Relaxed structures: Ge2Si7C

One point defect at a time was put into Ge2Si7C: Ge-on-Si antisite (site 5 of 7); Ge vacancy (next to 2 Ge and 2 Si). The perfect cell has 30 atoms. Its lattice was held, and the atoms relaxed.

Ge2Si7C (Cm), relaxed in PBEsol (GPAW):
{"group": "Cm", "cell": {"a": 12.345, "b": 3.709, "c": 9.172, "beta": 119.53}, "sites": [["C", "2a", 0.4967, 0.5, 0.4913], ["Ge", "2a", 0.0991, 0.5, 0.8867], ["Ge", "2a", 0.4885, 0.5, 0.707], ["Si", "2a", 0.109, 0.5, 0.153], ["Si", "2a", 0.1675, 0, 0.5423], ["Si", "2a", 0.2096, 0, 0.3167], ["Si", "2a", 0.2865, 0.5, 0.6884], ["Si", "2a", 0.3116, 0.5, 0.9582], ["Si", "2a", 0.4103, 0, 0.1213], ["Si", "2a", 0.4211, 0, 0.3851]]}

A neutral Ge-on-Si antisite (site 5 of 7) in Ge2Si7C (Cm), 30-atom cell, relaxed in PBEsol (GPAW):
30
Lattice="-6.1725 -5.5632 0.012 -6.1725 5.5632 0.012 4.5046 0 -7.9898" pbc="T T T"
Si -3.285 0 -7.065
Si -3.331 -3.708 -7.003
Si -3.331 3.708 -7.003
Si -1.023 -3.697 -6.754
Si -0.99 0 -6.779
Si -1.023 3.697 -6.754
Si -0.503 -1.845 -5.454
Si -0.503 1.845 -5.454
Si -6.749 0 -5.447
Si -4.375 -3.741 -4.888
Ge -4.399 0 -4.941
Si -4.375 3.741 -4.888
C 2.246 0 -4.053
C -3.908 -1.966 -4.02
C -3.908 1.966 -4.02
Si -2.036 -1.875 -3.652
Si -2.036 1.875 -3.652
Si -8.222 0 -3.611
Si -7.383 -1.856 -2.469
Si -1.254 0 -2.499
Si -7.383 1.856 -2.469
Ge -4.978 -1.871 -2.315
Ge 1.155 0 -2.341
Ge -4.978 1.871 -2.315
Ge -4.452 -3.722 -0.882
Ge -4.408 0 -0.914
Ge -4.452 3.722 -0.882
Si -8.319 -1.864 -0.33
Si -2.116 0 -0.332
Si -8.319 1.864 -0.33

A neutral Ge vacancy (next to 2 Ge and 2 Si) in Ge2Si7C (Cm), 30-atom cell, relaxed in PBEsol (GPAW):
29
Lattice="-6.1725 -5.5632 0.012 -6.1725 5.5632 0.012 4.5046 0 -7.9898" pbc="T T T"
Si -3.019 0 -7.15
Si -3.375 -3.734 -6.985
Si -3.375 3.734 -6.985
Si -0.556 0 -6.936
Si -1.04 -3.699 -6.764
Si -1.04 3.699 -6.764
Si -0.507 -1.819 -5.46
Si -6.629 0 -5.483
Si -0.507 1.819 -5.46
Si -4.245 0 -5.034
Si -4.399 -3.637 -4.855
Si -4.399 3.637 -4.855
C -3.892 -1.788 -4.072
C -3.892 1.788 -4.072
C 2.174 0 -4.012
Si -2.022 -1.795 -3.633
Si -8.265 0 -3.641
Si -2.022 1.795 -3.633
Si -7.385 -1.849 -2.513
Si -7.385 1.849 -2.513
Ge -4.957 -1.434 -2.36
Ge -4.957 1.434 -2.36
Si -1.458 0 -2.253
Ge 1.089 0 -2.247
Ge -4.441 -3.521 -0.903
Ge -4.441 3.521 -0.903
Si -8.281 -1.871 -0.341
Si -8.281 1.871 -0.341
Si -2.693 0 -0.093
